Hexagonal LaCeAl2Sn2 from first principles

This crystal was built from LaCuSn (P63/mmc) by making a 2 + 2 superlattice of La and Ce (0001) planes, then replacing Cu by Al.

The DFT code relaxed the cell in PBEsol, with the DFT code's soft PAW datasets, plane waves to 420 eV, Gaussian smearing of 0.1 eV. That geometry also served for r2SCAN. A copy was also relaxed with the machine-learned potential PET-OMat-S.

Computing times, on virtual CPUs of a shared Intel Xeon (Granite Rapids) server
Method | k-points | One run
PBEsol | 8×8×2 | 62 s on 8 CPUs
r2SCAN | 8×8×2 | 6.5 min on 2 CPUs
PET-OMat-S | n/a | under 1 s on 1 CPU
One run is the wall time to compute the 12-atom cell from scratch, at fixed geometry with those k-points, plus any analysis of its bands, orbitals and charges, which differs between methods.

Bulk LaCeAl2Sn2 was computed with parallel spins. At its relaxed geometry under PBEsol, the lower of two antiparallel starts ends within 15 meV per magnetic atom, so the true order is left open.

{"space_group": "P-6m2 (No. 187)", "abc_angstrom": [4.548, 4.548, 16.801], "angles": [90, 90, 120], "sites": [["Al", "1c", 0.3333, 0.6667, 0], ["Al", "1d", 0.3333, 0.6667, 0.5], ["Al", "2i", 0.6667, 0.3333, 0.236], ["Sn", "1e", 0.6667, 0.3333, 0], ["Sn", "1f", 0.6667, 0.3333, 0.5], ["Sn", "2h", 0.3333, 0.6667, 0.2474], ["Ce", "2g", 0, 0, 0.1213], ["La", "2g", 0, 0, 0.3719]]}

Property | Method and value
Formation energy (eV/atom) | PBEsol gives −0.526, PET-OMat-S gives −0.520
Spin moment per atom (μB) | PBEsol gives 0.17, r2SCAN gives 0.17
Volume per atom (Å³) | PBEsol gives 25.08, PET-OMat-S gives 26.19
Bulk modulus (GPa) | PET-OMat-S gives 56

It has no band gap in PBEsol, and the states at the Fermi level are mainly Ce f.

At 0 K, PET-OMat-S finds it unstable, with imaginary vibration at the zone centre (down to 34i cm⁻¹).